Tetragonal Sr3Hf2S7 from first principles

Sr3Hf2S7 was built from Ba3Hf2S7 (I4/mmm) by replacing Ba by Sr.

HSE06: hybrid DFT (VASP), gave the structure
r2SCAN: meta-GGA DFT (VASP), relaxed for itself
PET-OMat-S: machine-learned potential, relaxed for itself

Computing times, on virtual CPUs of a shared Intel Xeon server
Method | k-points | One run
HSE06 (VASP) | 3×3×3 | 6.9 min on 16 CPUs
r2SCAN (VASP) | 5×5×5 | 3.5 min on 2 CPUs
SCAN+rVV10 (VASP) | 5×5×5 | 7.3 min on 1 CPU
LAK (VASP) | 5×5×5 | 9.5 min on 1 CPU
r2SCANh (VASP) | 3×3×3 | 2.5 min on 16 CPUs
PET-OMat-S | n/a | under 1 s on 1 CPU
One run is the wall time to compute the 12-atom cell from scratch, at fixed geometry with those k-points, plus any analysis of its bands, orbitals and charges, which differs between methods. Semilocal runs correct the energies, forces and stresses of HSE06 (VASP) for a coarse k-mesh, and a single run's time leaves them out.

A machine-learned potential finds that this structure, once disturbed, distorts and gains at least 77 meV per atom. The formation energy's elemental references include the S8 molecule. The HSE06 k-mesh is coarse, which can put its gap about 0.05 eV off.

Band gap (eV): HSE06 gives 1.27, r2SCAN gives 0.86
Formation energy (eV/atom): HSE06 gives −1.938, r2SCAN gives −2.072, PET-OMat-S gives −1.785
Volume per atom (Å³): HSE06 gives 24.95, r2SCAN gives 25.05, PET-OMat-S gives 25.34
Harmonic-mean electron mass (m_e): HSE06 gives 0.262, r2SCAN gives 0.268
Harmonic-mean hole mass (m_e): HSE06 gives 0.69, r2SCAN gives 0.74

In HSE06 the gap is indirect; the conduction edge is mainly Hf d. PBEsol in the program VASP disagrees on the band gap, giving 0.36 eV.

At 0 K, PET-OMat-S finds it unstable, with imaginary vibration at the zone centre (down to 61i cm⁻¹).

The crystal is tetragonal (I4/mmm). Its primitive cell in POSCAR format:
Sr3Hf2S7
1.0
0 -4.9222 0
-4.9222 0 0
2.4611 -2.4611 -12.3561
S Sr Hf
7 3 2
Direct
0.5 0.5 0
0.2978 0.7022 0.4044
0.7022 0.2978 0.5956
0.5978 0.9022 0.8044
0.4022 0.0978 0.1956
0.0978 0.4022 0.8044
0.9022 0.5978 0.1956
0 0 0
0.1803 0.8197 0.6393
0.8197 0.1803 0.3607
0.3971 0.6029 0.2058
0.6029 0.3971 0.7942

Hf has 6 S at 2.45 to 2.54 Å.